Relaxed structures: Sc6Sn2SiTe3

Hydrostatic pressure was applied to Sc6Sn2SiTe3. The atoms and the lattice relaxed at each pressure.

Sc6Sn2SiTe3 (C2/m), relaxed in PBEsol:
{"group": "C2/m", "cell": {"a": 7.013, "b": 12.12, "c": 7.121, "beta": 109.15}, "sites": [["Sc", "4i", 0.2379, 0, 0.7642], ["Sc", "8j", 0.2352, 0.1592, 0.2299], ["Si", "2a", 0, 0, 0], ["Sn", "4g", 0, 0.3348, 0], ["Te", "2d", 0, 0.5, 0.5], ["Te", "4h", 0, 0.172, 0.5]]}

Sc6Sn2SiTe3 (C2/m), relaxed in HSE06:
{"group": "C2/m", "cell": {"a": 7.115, "b": 12.313, "c": 7.189, "beta": 109.25}, "sites": [["Sc", "4i", 0.2412, 0, 0.7705], ["Sc", "8j", 0.2343, 0.1593, 0.226], ["Si", "2a", 0, 0, 0], ["Sn", "4g", 0, 0.334, 0], ["Te", "2d", 0, 0.5, 0.5], ["Te", "4h", 0, 0.1703, 0.5]]}

Sc6Sn2SiTe3 (C2/m), relaxed in HSEsol+SOC:
{"group": "C2/m", "cell": {"a": 7.045, "b": 12.189, "c": 7.115, "beta": 109.28}, "sites": [["Sc", "4i", 0.2409, 0, 0.7689], ["Sc", "8j", 0.2349, 0.1595, 0.2271], ["Si", "2a", 0, 0, 0], ["Sn", "4g", 0, 0.3342, 0], ["Te", "2d", 0, 0.5, 0.5], ["Te", "4h", 0, 0.1707, 0.5]]}

Sc6Sn2SiTe3 (C2/m), at 0.5 GPa, relaxed in r2SCAN:
{"group": "C2/m", "cell": {"a": 7.108, "b": 12.298, "c": 7.196, "beta": 109.22}, "sites": [["Sc", "4i", 0.2409, 0, 0.7691], ["Sc", "8j", 0.2349, 0.1594, 0.2274], ["Si", "2a", 0, 0, 0], ["Sn", "4g", 0, 0.3341, 0], ["Te", "2d", 0, 0.5, 0.5], ["Te", "4h", 0, 0.1704, 0.5]]}

Sc6Sn2SiTe3 (C2/m), at 0.5 GPa, relaxed in PBEsol:
{"group": "C2/m", "cell": {"a": 6.995, "b": 12.088, "c": 7.105, "beta": 109.14}, "sites": [["Sc", "4i", 0.2377, 0, 0.7638], ["Sc", "8j", 0.2352, 0.1592, 0.2301], ["Si", "2a", 0, 0, 0], ["Sn", "4g", 0, 0.3349, 0], ["Te", "2d", 0, 0.5, 0.5], ["Te", "4h", 0, 0.1721, 0.5]]}

Sc6Sn2SiTe3 (C2/m), at 0.5 GPa, relaxed in HSE06:
{"group": "C2/m", "cell": {"a": 7.097, "b": 12.28, "c": 7.172, "beta": 109.25}, "sites": [["Sc", "4i", 0.241, 0, 0.77], ["Sc", "8j", 0.2344, 0.1593, 0.2263], ["Si", "2a", 0, 0, 0], ["Sn", "4g", 0, 0.3341, 0], ["Te", "2d", 0, 0.5, 0.5], ["Te", "4h", 0, 0.1705, 0.5]]}

Sc6Sn2SiTe3 (C2/m), at 0.5 GPa, relaxed in HSEsol+SOC:
{"group": "C2/m", "cell": {"a": 7.029, "b": 12.157, "c": 7.097, "beta": 109.28}, "sites": [["Sc", "4i", 0.2407, 0, 0.7684], ["Sc", "8j", 0.235, 0.1595, 0.2274], ["Si", "2a", 0, 0, 0], ["Sn", "4g", 0, 0.3343, 0], ["Te", "2d", 0, 0.5, 0.5], ["Te", "4h", 0, 0.1709, 0.5]]}

Sc6Sn2SiTe3 (C2/m), at 1 GPa, relaxed in r2SCAN:
{"group": "C2/m", "cell": {"a": 7.09, "b": 12.266, "c": 7.178, "beta": 109.22}, "sites": [["Sc", "4i", 0.2407, 0, 0.7686], ["Sc", "8j", 0.235, 0.1594, 0.2277], ["Si", "2a", 0, 0, 0], ["Sn", "4g", 0, 0.3342, 0], ["Te", "2d", 0, 0.5, 0.5], ["Te", "4h", 0, 0.1705, 0.5]]}

Sc6Sn2SiTe3 (C2/m), at 1 GPa, relaxed in PBEsol:
{"group": "C2/m", "cell": {"a": 6.978, "b": 12.057, "c": 7.09, "beta": 109.13}, "sites": [["Sc", "4i", 0.2375, 0, 0.7633], ["Sc", "8j", 0.2353, 0.1592, 0.2304], ["Si", "2a", 0, 0, 0], ["Sn", "4g", 0, 0.335, 0], ["Te", "2d", 0, 0.5, 0.5], ["Te", "4h", 0, 0.1723, 0.5]]}

Sc6Sn2SiTe3 (C2/m), at 1 GPa, relaxed in HSE06:
{"group": "C2/m", "cell": {"a": 7.08, "b": 12.249, "c": 7.155, "beta": 109.25}, "sites": [["Sc", "4i", 0.2408, 0, 0.7695], ["Sc", "8j", 0.2345, 0.1593, 0.2265], ["Si", "2a", 0, 0, 0], ["Sn", "4g", 0, 0.3342, 0], ["Te", "2d", 0, 0.5, 0.5], ["Te", "4h", 0, 0.1707, 0.5]]}

Sc6Sn2SiTe3 (C2/m), at 1 GPa, relaxed in HSEsol+SOC:
{"group": "C2/m", "cell": {"a": 7.013, "b": 12.128, "c": 7.081, "beta": 109.28}, "sites": [["Sc", "4i", 0.2405, 0, 0.768], ["Sc", "8j", 0.235, 0.1596, 0.2276], ["Si", "2a", 0, 0, 0], ["Sn", "4g", 0, 0.3344, 0], ["Te", "2d", 0, 0.5, 0.5], ["Te", "4h", 0, 0.171, 0.5]]}

Sc6Sn2SiTe3 (C2/m), at 1.5 GPa, relaxed in r2SCAN:
{"group": "C2/m", "cell": {"a": 7.073, "b": 12.234, "c": 7.162, "beta": 109.21}, "sites": [["Sc", "4i", 0.2406, 0, 0.7682], ["Sc", "8j", 0.2351, 0.1595, 0.2279], ["Si", "2a", 0, 0, 0], ["Sn", "4g", 0, 0.3342, 0], ["Te", "2d", 0, 0.5, 0.5], ["Te", "4h", 0, 0.1706, 0.5]]}

Sc6Sn2SiTe3 (C2/m), at 1.5 GPa, relaxed in PBEsol:
{"group": "C2/m", "cell": {"a": 6.961, "b": 12.027, "c": 7.075, "beta": 109.12}, "sites": [["Sc", "4i", 0.2374, 0, 0.7629], ["Sc", "8j", 0.2353, 0.1593, 0.2305], ["Si", "2a", 0, 0, 0], ["Sn", "4g", 0, 0.3351, 0], ["Te", "2d", 0, 0.5, 0.5], ["Te", "4h", 0, 0.1724, 0.5]]}

Sc6Sn2SiTe3 (C2/m), at 1.5 GPa, relaxed in HSE06:
{"group": "C2/m", "cell": {"a": 7.063, "b": 12.218, "c": 7.139, "beta": 109.24}, "sites": [["Sc", "4i", 0.2406, 0, 0.769], ["Sc", "8j", 0.2345, 0.1594, 0.2268], ["Si", "2a", 0, 0, 0], ["Sn", "4g", 0, 0.3343, 0], ["Te", "2d", 0, 0.5, 0.5], ["Te", "4h", 0, 0.1708, 0.5]]}

Sc6Sn2SiTe3 (C2/m), at 1.5 GPa, relaxed in HSEsol+SOC:
{"group": "C2/m", "cell": {"a": 6.998, "b": 12.1, "c": 7.066, "beta": 109.28}, "sites": [["Sc", "4i", 0.2403, 0, 0.7676], ["Sc", "8j", 0.2351, 0.1596, 0.2279], ["Si", "2a", 0, 0, 0], ["Sn", "4g", 0, 0.3344, 0], ["Te", "2d", 0, 0.5, 0.5], ["Te", "4h", 0, 0.1711, 0.5]]}

Sc6Sn2SiTe3 (C2/m), at 2 GPa, relaxed in r2SCAN:
{"group": "C2/m", "cell": {"a": 7.057, "b": 12.205, "c": 7.147, "beta": 109.21}, "sites": [["Sc", "4i", 0.2404, 0, 0.7678], ["Sc", "8j", 0.2352, 0.1595, 0.2281], ["Si", "2a", 0, 0, 0], ["Sn", "4g", 0, 0.3343, 0], ["Te", "2d", 0, 0.5, 0.5], ["Te", "4h", 0, 0.1708, 0.5]]}

Sc6Sn2SiTe3 (C2/m), at 2 GPa, relaxed in PBEsol:
{"group": "C2/m", "cell": {"a": 6.945, "b": 11.998, "c": 7.061, "beta": 109.1}, "sites": [["Sc", "4i", 0.2372, 0, 0.7625], ["Sc", "8j", 0.2354, 0.1593, 0.2307], ["Si", "2a", 0, 0, 0], ["Sn", "4g", 0, 0.3351, 0], ["Te", "2d", 0, 0.5, 0.5], ["Te", "4h", 0, 0.1725, 0.5]]}

Sc6Sn2SiTe3 (C2/m), at 2 GPa, relaxed in HSE06:
{"group": "C2/m", "cell": {"a": 7.046, "b": 12.19, "c": 7.123, "beta": 109.25}, "sites": [["Sc", "4i", 0.2404, 0, 0.7686], ["Sc", "8j", 0.2346, 0.1594, 0.2271], ["Si", "2a", 0, 0, 0], ["Sn", "4g", 0, 0.3343, 0], ["Te", "2d", 0, 0.5, 0.5], ["Te", "4h", 0, 0.1709, 0.5]]}

Sc6Sn2SiTe3 (C2/m), at 2 GPa, relaxed in HSEsol+SOC:
{"group": "C2/m", "cell": {"a": 6.982, "b": 12.072, "c": 7.051, "beta": 109.27}, "sites": [["Sc", "4i", 0.2402, 0, 0.7671], ["Sc", "8j", 0.2352, 0.1596, 0.2281], ["Si", "2a", 0, 0, 0], ["Sn", "4g", 0, 0.3345, 0], ["Te", "2d", 0, 0.5, 0.5], ["Te", "4h", 0, 0.1713, 0.5]]}
